Relaxed structures: Sr2ZrSnO6

In Sr2ZrSnO6, every Sn atom was replaced by Ge, Hf or Pb. Each began in the structure of Sr2ZrSnO6, and the atoms and the lattice relaxed within its symmetry.

Sr2ZrGeO6 (Fm-3m), relaxed in PBEsol:
{"group": "Fm-3m", "cell": {"a": 7.907}, "sites": [["Ge", "4a", 0, 0, 0], ["O", "24e", 0, 0, 0.2396], ["Sr", "8c", 0.25, 0.25, 0.25], ["Zr", "4b", 0, 0, 0.5]]}

Sr2ZrGeO6 (Fm-3m), held on the lattice of Sr2ZrSnO6, relaxed in PBEsol:
{"group": "Fm-3m", "cell": {"a": 8.184}, "sites": [["Ge", "4a", 0, 0, 0], ["O", "24e", 0, 0, 0.2404], ["Sr", "8c", 0.25, 0.25, 0.25], ["Zr", "4b", 0, 0, 0.5]]}
